Relaxed structures: NaCrSe2

Films of NaCrSe2 with (11-20) faces were cut to different thicknesses. Each has the bulk's composition, and bare surfaces. The in-plane lattice was held at the bulk's, and all atoms relaxed.

The (11-20) surface of NaCrSe2 (R-3m), 3.7 Å film, spin-polarized, relaxed in PBEsol (Quantum ESPRESSO):
8
Lattice="7.0818 0.0002 0 -1.9534 6.1385 0 0 0 14.859" pbc="T T F"
Na 3.541 0 6.449
Se 0.872 1.913 6.351
Se 4.256 4.225 6.351
Cr -0.977 3.069 7.371
Cr 0 0 7.488
Na 2.564 3.069 8.41
Se 5.233 1.156 8.508
Se -0.104 4.983 8.508

The (11-20) surface of NaCrSe2 (R-3m), 5.6 Å film, spin-polarized, relaxed in PBEsol (Quantum ESPRESSO):
12
Lattice="7.0818 0.0002 0 -1.9534 6.1385 0 0 0 16.7181" pbc="T T F"
Na 3.541 0 6.218
Se 0.806 1.52 6.464
Se 4.323 4.619 6.464
Cr -0.977 3.069 6.886
Cr 0 0 8.359
Se 5.03 1.421 8.359
Na 2.564 3.069 8.359
Se 0.099 4.718 8.359
Cr -0.977 3.069 9.832
Se 0.806 1.52 10.254
Se 4.323 4.619 10.254
Na 3.541 0 10.5

The (11-20) surface of NaCrSe2 (R-3m), 7.4 Å film, spin-polarized, relaxed in PBEsol (Quantum ESPRESSO):
16
Lattice="7.0818 0.0002 0 -1.9534 6.1385 0 0 0 18.5771" pbc="T T F"
Na 3.541 0 6.392
Se 0.793 1.518 6.421
Se 4.335 4.621 6.421
Cr -0.977 3.069 6.9
Na 2.564 3.069 8.084
Cr 0 0 8.268
Se 5.102 1.538 8.441
Se 0.027 4.6 8.441
Se 1.003 1.531 10.136
Se 4.125 4.608 10.136
Cr -0.977 3.069 10.309
Na 3.541 0 10.493
Cr 0 0 11.677
Se 5.312 1.552 12.156
Na 2.564 3.069 12.185
Se -0.184 4.587 12.156
